Crystal record: Au5Ag6Ga (Immm)

The starting structure is a calculated one from the Alexandria database (agm006133063).

r2SCAN: meta-GGA DFT (our DFT code), gave the structure
PBEsol: plane-wave DFT (our DFT code), relaxed for itself
MACE-MPA-0: machine-learned potential, relaxed for itself
HISS: hybrid DFT (our DFT code), at the r2SCAN geometry

Computing times, on virtual CPUs of a shared Intel Xeon server
Method | k-points | One run
r2SCAN (our DFT code) | 8×8×8 | 3.2 min on 2 CPUs
r2SCAN (VASP) | 8×8×8 | not given
PBEsol (our DFT code) | 8×8×8 | 2.7 min on 1 CPU
r2SCAN+SOC (our DFT code) | 8×8×8 | 2.2 min on 6 CPUs
HSE06 (our DFT code) | 8×8×8 | 2 min on 16 CPUs
HISS (our DFT code) | 8×8×8 | 2.4 min on 16 CPUs
MACE-MPA-0 | n/a | under 1 s on 1 CPU
One run is the wall time to compute the 12-atom cell from scratch, at fixed geometry with those k-points, plus any analysis of its bands, orbitals and charges, which differs between methods.

HISS tends to make a metal's bands too wide and its moments too large, so a GGA is often nearer to measurement. HISS is a doubly range-separated hybrid on PBE, with exact exchange only at middle range. The density of states is a broadened average over interpolated bands, and can be 20% or more from the value at the Fermi level itself.

The crystal is orthorhombic (Immm). Its primitive cell in extended XYZ format, in Å:
12
Lattice="4.0315 0 0 -2.0157 4.2349 6.0642 2.0157 -4.2349 6.0642" pbc="T T T"
Ga 0 0 6.064
Ag 2.016 -2.159 6.064
Ag 2.016 2.159 6.064
Ag 0 2.129 4.039
Ag 4.031 -2.129 8.09
Ag 4.031 -2.129 4.039
Ag 0 2.129 8.09
Au 2.016 0 0
Au 0 0 2.064
Au 0 0 10.065
Au 2.016 0 4.166
Au 2.016 0 7.962

At 0 K, PBEsol finds no imaginary vibration at the zone centre.

Property | r2SCAN | PBEsol | MACE-MPA-0 | HISS
Formation energy (eV/atom) | −0.072 | −0.073 | −0.066 | n/a
Volume per atom (Å³) | 17.26 | 16.69 | 17.88 | n/a
Bulk modulus (GPa) | n/a | 138 | 94 | n/a
Density of states within 0.4 eV of E_F (states/eV per atom) | 0.26 | 0.27 | n/a | 0.22
Highest phonon at Γ (cm⁻¹) | n/a | 163 | 136 | n/a

It has no band gap in r2SCAN. It has none in HSE06 or HISS either.